Relaxed structures: La2YLuO6

A uniaxial stress strained La2YLuO6 along [010]. Positive strain is tensile. Indices refer to the conventional cell of the ordered crystal (Pm). On the hexagonal axes of the simpler crystal in which Y and Lu aren't told apart, [010] is of the type <11-20>. The atoms and the rest of the lattice relaxed, so that the only stress is the imposed one.

La2YLuO6 (Pm), relaxed in PBE (VASP):
{"group": "Pm", "cell": {"a": 6.042, "b": 3.857, "c": 6.454, "beta": 91.69}, "sites": [["La", "1a", 0.7659, 0, 0.6713], ["La", "1b", 0.779, 0.5, 0.1737], ["Lu", "1a", 0.2749, 0, 0.3205], ["O", "1a", 0.0074, 0, 0.0061], ["O", "1a", 0.3349, 0, 0.6556], ["O", "1a", 0.6307, 0, 0.3245], ["O", "1b", 0.3264, 0.5, 0.1731], ["O", "1b", 0.6289, 0.5, 0.8359], ["O", "1b", 0.9903, 0.5, 0.5159], ["Y", "1b", 0.2615, 0.5, 0.8233]]}

La2YLuO6 (Pm), -1.2% uniaxial strain along [010], relaxed in PBE (VASP):
{"group": "Pm", "cell": {"a": 6.034, "b": 3.811, "c": 6.52, "beta": 90.69}, "sites": [["La", "1a", 0.7672, 0, 0.6678], ["La", "1b", 0.778, 0.5, 0.1701], ["Lu", "1a", 0.2733, 0, 0.3279], ["O", "1a", 0.0061, 0, 0.0004], ["O", "1a", 0.3351, 0, 0.6576], ["O", "1a", 0.6297, 0, 0.3274], ["O", "1b", 0.3261, 0.5, 0.1736], ["O", "1b", 0.6295, 0.5, 0.8371], ["O", "1b", 0.9933, 0.5, 0.5087], ["Y", "1b", 0.2617, 0.5, 0.8294]]}

La2YLuO6 (Pm), -2.4% uniaxial strain along [010], relaxed in PBE (VASP):
{"group": "Pm", "cell": {"a": 6.03, "b": 3.765, "c": 6.599, "beta": 90.4}, "sites": [["La", "1a", 0.7685, 0, 0.336], ["La", "1b", 0.7764, 0.5, 0.8338], ["Lu", "1a", 0.2722, 0, 0.6637], ["O", "1a", 0.0042, 0, 0.0066], ["O", "1a", 0.3352, 0, 0.3401], ["O", "1a", 0.6291, 0, 0.6696], ["O", "1b", 0.3263, 0.5, 0.8256], ["O", "1b", 0.6302, 0.5, 0.1617], ["O", "1b", 0.9956, 0.5, 0.4995], ["Y", "1b", 0.2623, 0.5, 0.1634]]}

La2YLuO6 (Pm), -3.6% uniaxial strain along [010], relaxed in PBE (VASP):
{"group": "Pm", "cell": {"a": 6.038, "b": 3.718, "c": 6.68, "beta": 91.36}, "sites": [["La", "1a", 0.7692, 0, 0.3393], ["La", "1b", 0.7743, 0.5, 0.8372], ["Lu", "1a", 0.2716, 0, 0.6563], ["O", "1a", 0.0026, 0, 0.0128], ["O", "1a", 0.3354, 0, 0.3384], ["O", "1a", 0.6286, 0, 0.6668], ["O", "1b", 0.3273, 0.5, 0.825], ["O", "1b", 0.6307, 0.5, 0.1606], ["O", "1b", 0.9973, 0.5, 0.5068], ["Y", "1b", 0.2629, 0.5, 0.1568]]}

La2YLuO6 (Pm), -3.6% uniaxial strain along [010], other dimensions held, relaxed in PBE (VASP):
{"group": "Pm", "cell": {"a": 6.042, "b": 3.718, "c": 6.454, "beta": 91.69}, "sites": [["La", "1a", 0.7668, 0, 0.6677], ["La", "1b", 0.7764, 0.5, 0.1702], ["Lu", "1a", 0.269, 0, 0.3285], ["O", "1a", 0.0078, 0, 0.0008], ["O", "1a", 0.337, 0, 0.6582], ["O", "1a", 0.6271, 0, 0.3293], ["O", "1b", 0.3293, 0.5, 0.1723], ["O", "1b", 0.6287, 0.5, 0.8371], ["O", "1b", 0.9984, 0.5, 0.506], ["Y", "1b", 0.2597, 0.5, 0.8299]]}
